Crystal record: Sr4Pd4SbAs3 (Imm2)

Sr4Pd4SbAs3 was derived from SrPdP (P63/mmc) by replacing P by Sb, then replacing 75% of the Sb by As in an ordered pattern.

Method
Structure relaxed by r2SCAN in a DFT program. Relaxed separately: the hybrid HSE06 and PBEsol.

Computing times, on virtual CPUs of a shared AMD EPYC server
Method | k-points | One run
r2SCAN | 7×7×7 | 2.8 min on 2 CPUs
PBEsol | 7×7×7 | 3.5 min on 1 CPU
r2SCAN+rVV10 | 7×7×7 | 93 s on 2 CPUs
HSE06 | 7×7×7 | 1.8 min on 16 CPUs
One run is the wall time to compute the 12-atom cell from scratch, at fixed geometry with those k-points, plus any analysis of its bands, orbitals and charges, which differs between methods.

HSE06 tends to make a metal's bands too wide and its moments too large, so a GGA is often nearer to measurement. The density of states is a broadened average over interpolated bands, and can be 20% or more from the value at the Fermi level itself.

Structure
data_Sr4Pd4SbAs3
_symmetry_space_group_name_H-M 'Imm2'
_symmetry_Int_Tables_number 44
_cell_length_a 4.353
_cell_length_b 18.128
_cell_length_c 7.503
_cell_angle_alpha 90
_cell_angle_beta 90
_cell_angle_gamma 90
loop_
_atom_site_label
_atom_site_fract_x
_atom_site_fract_y
_atom_site_fract_z
As1 0 0.2487 0.6673
As2 0 0 0.3257
Sb1 0 0.5 0.3374
Sr1 0 0.3716 0.9952
Sr2 0 0.1301 0.0063
Pd1 0.5 0 0.1824
Pd2 0 0 0.6499
Pd3 0 0.2508 0.3335

Properties
Formation energy (eV/atom): r2SCAN gives −1.066, HSE06 gives −1.091, PBEsol gives −0.940
Volume per atom (Å³): r2SCAN gives 24.67, HSE06 gives 24.72, PBEsol gives 23.96
Bulk modulus (GPa): PBEsol gives 69
Density of states within 0.4 eV of E_F (states/eV per atom): r2SCAN gives 0.57, HSE06 gives 0.39, PBEsol gives 0.62

It has no band gap in r2SCAN, and the states at the Fermi level are mainly As p and Pd d. It has none in HSE06 either. With 9×9×9 k-points in place of 7×7×7, r2SCAN gives a density of states within 0.4 eV of E_F of 0.63 states/eV per atom.

Stability
At 0 K, r2SCAN finds no imaginary vibration at the zone centre. Its r2SCAN energy of mixing from SrPdSb and SrPdAs in the P63/mmc structure is +7 meV/atom.